Relaxed structures: Ti2TaMoSi4

In Ti2TaMoSi4, a fraction x of the Mo atoms was replaced by W. Every composition used one cell of 16 atoms with 2 of these sites, and the atoms and the lattice relaxed.

Ti2TaMoSi4 (Pmm2), relaxed in r2SCAN (VASP):
{"group": "Pmm2", "cell": {"a": 3.032, "b": 8.117, "c": 4.859}, "sites": [["Mo", "1c", 0.5, 0, 0.4744], ["Si", "2g", 0, 0.2416, 0.6284], ["Si", "2h", 0.5, 0.2479, 0.1239], ["Ta", "1d", 0.5, 0.5, 0.4741], ["Ti", "1a", 0, 0, 0.9793], ["Ti", "1b", 0, 0.5, 0.9736]]}

Ti4Ta2MoWSi8 (Amm2), relaxed in PBEsol (GPAW):
{"group": "Amm2", "cell": {"a": 8.11, "b": 5.99, "c": 9.714}, "sites": [["Mo", "2a", 0, 0, 0.5141], ["Si", "4c", 0.2477, 0, 0.1879], ["Si", "4c", 0.248, 0, 0.6875], ["Si", "8f", 0.2423, 0.2485, 0.4346], ["Ta", "2b", 0.5, 0, 0.0135], ["Ta", "2b", 0.5, 0, 0.5136], ["Ti", "4d", 0, 0.2495, 0.7615], ["Ti", "4e", 0.5, 0.25, 0.7637], ["W", "2a", 0, 0, 0.0133]]}

Ti2TaWSi4 (Pmm2), relaxed in r2SCAN (VASP):
{"group": "Pmm2", "cell": {"a": 3.035, "b": 8.094, "c": 4.866}, "sites": [["Si", "2g", 0, 0.2424, 0.63], ["Si", "2h", 0.5, 0.2483, 0.1238], ["Ta", "1d", 0.5, 0.5, 0.4738], ["Ti", "1a", 0, 0, 0.9779], ["Ti", "1b", 0, 0.5, 0.9736], ["W", "1c", 0.5, 0, 0.4732]]}

Ti2TaWSi4 (Pmm2), relaxed in PBEsol (GPAW):
{"group": "Pmm2", "cell": {"a": 2.998, "b": 8.103, "c": 4.858}, "sites": [["Si", "2g", 0, 0.2428, 0.6318], ["Si", "2h", 0.5, 0.2481, 0.1242], ["Ta", "1d", 0.5, 0.5, 0.4729], ["Ti", "1a", 0, 0, 0.9766], ["Ti", "1b", 0, 0.5, 0.9729], ["W", "1c", 0.5, 0, 0.4718]]}
